WPt6Al6 (Cm)

The starting structure is that of MoAl12 (Im-3), with Mo replaced by W and half of the Al replaced by Pt in one ordered arrangement.

Method
VASP relaxed the cell in PBEsol, with PBE PAW potentials (Al, W_sv, Pt), a 450 eV cutoff, Gaussian smearing of 0.1 eV. A copy was also relaxed with the machine-learned potential PET-OMat-S.

Computing times, on virtual CPUs of a shared server
Method | k-points | One run
PBEsol (VASP) | 6×6×6 | 4.2 min on 2 CPUs
r2SCAN (VASP) | 6×6×6 | 3.9 min on 6 CPUs
PET-OMat-S | n/a | under 1 s on 1 CPU
One run is the wall time to compute the 13-atom cell from scratch, at fixed geometry with those k-points, plus any analysis of its bands, orbitals and charges, which differs between methods.

The density of states is a broadened average over interpolated bands, and can be 20% or more from the value at the Fermi level itself.

Structure
data_WPt6Al6
_symmetry_space_group_name_H-M 'Cm'
_symmetry_Int_Tables_number 8
_cell_length_a 10.379
_cell_length_b 7.699
_cell_length_c 6.365
_cell_angle_alpha 90
_cell_angle_beta 125.72
_cell_angle_gamma 90
loop_
_atom_site_label
_atom_site_fract_x
_atom_site_fract_y
_atom_site_fract_z
Al1 0.6198 0 0.5116
Al2 0.0373 0.2274 0.7299
Al3 0.2812 0 0.0144
Al4 0.2065 0.281 0.2557
W1 0.009 0 0.0243
Pt1 0.2915 0.2436 0.7309
Pt2 0.4672 0.2629 0.2748
Pt3 0.3625 0 0.486
Pt4 0.7226 0 0.9812

Stability
At 0 K, PET-OMat-S finds no imaginary vibration at the zone centre.

Properties
Formation energy (eV/atom): PBEsol gives −0.615, PET-OMat-S gives −0.635
Volume per atom (Å³): PBEsol gives 15.88, PET-OMat-S gives 16.34
Bulk modulus (GPa): PET-OMat-S gives 145
Density of states within 0.4 eV of E_F (states/eV per atom): PBEsol gives 0.40

It has no band gap in PBEsol, and the states at the Fermi level are mainly Pt d and W d. The force field EAM has no result, as it relaxes the parent to another structure.